Relaxed structures: NbWS3Se

One point defect at a time was put into NbWS3Se: W-on-Se antisite; S-on-W antisite; W interstitial. The perfect cell has 24 atoms. Its lattice was held, and the atoms relaxed.

NbWS3Se (P3m1), relaxed in rev-vdW-DF2 (VASP):
{"group": "P3m1", "cell": {"a": 3.28, "c": 12.371}, "sites": [["Nb", "1b", "1/3", "2/3", 0.7477], ["S", "1b", "1/3", "2/3", 0.3801], ["S", "1c", "2/3", "1/3", 0.62], ["S", "1c", "2/3", "1/3", 0.8757], ["Se", "1b", "1/3", "2/3", 0.1193], ["W", "1c", "2/3", "1/3", 0.2573]]}

A neutral W-on-Se antisite in NbWS3Se (P3m1), 24-atom cell, relaxed in rev-vdW-DF2 (VASP):
{"group": "P3m1", "cell": {"a": 6.56, "c": 12.371}, "sites": [["Nb", "1a", 0, 0, 0.2303], ["Nb", "3d", 0.5009, 0.0018, 0.2294], ["S", "1a", 0, 0, 0.6376], ["S", "1c", "2/3", "1/3", 0.1048], ["S", "1c", "2/3", "1/3", 0.3589], ["S", "3d", 0.0072, 0.5036, 0.6383], ["S", "3d", 0.1622, 0.3244, 0.0977], ["S", "3d", 0.167, 0.334, 0.3576], ["Se", "3d", 0.5042, 0.0085, 0.8951], ["W", "1a", 0, 0, 0.9667], ["W", "1c", "2/3", "1/3", 0.7553], ["W", "3d", 0.1596, 0.3193, 0.7641]]}

A neutral S-on-W antisite in NbWS3Se (P3m1), 24-atom cell, relaxed in rev-vdW-DF2 (VASP):
24
Lattice="6.5597 0 0 -3.2798 5.6808 0 0 0 12.3714" pbc="T T T"
S 1.626 0.941 1.566
S 4.905 0.944 1.56
S -0.014 3.792 1.551
S 3.265 3.792 1.551
Nb -0.01 1.912 3.138
Nb 3.261 1.912 3.138
Nb -1.654 4.719 3.142
Nb 1.626 4.721 3.141
S 1.626 0.946 4.707
S 4.905 0.946 4.711
S -0.014 3.792 4.731
S 3.265 3.792 4.731
S -0.136 1.87 7.611
S 3.388 1.87 7.611
S 1.626 4.675 7.688
S -1.654 4.728 7.789
S 1.626 1.753 9.126
W 4.905 0.888 9.178
W -0.086 3.721 9.213
W 3.337 3.721 9.213
Se -0.072 1.804 10.918
Se 3.323 1.804 10.918
Se 1.626 4.664 10.894
Se -1.654 4.579 10.998

A neutral W interstitial in NbWS3Se (P3m1), 24-atom cell, relaxed in rev-vdW-DF2 (VASP):
{"group": "P3m1", "cell": {"a": 6.56, "c": 12.371}, "sites": [["Nb", "1b", "1/3", "2/3", 0.2567], ["Nb", "3d", 0.3301, 0.165, 0.2615], ["S", "1a", 0, 0, 0.1326], ["S", "1a", 0, 0, 0.3908], ["S", "1c", "2/3", "1/3", 0.6288], ["S", "3d", 0.0023, 0.5012, 0.3896], ["S", "3d", 0.1665, 0.333, 0.63], ["S", "3d", 0.5011, 0.0023, 0.132], ["Se", "1c", "2/3", "1/3", 0.8941], ["Se", "3d", 0.1661, 0.3322, 0.8924], ["W", "1b", "1/3", "2/3", 0.5075], ["W", "1b", "1/3", "2/3", 0.7563], ["W", "3d", 0.3375, 0.1688, 0.7532]]}
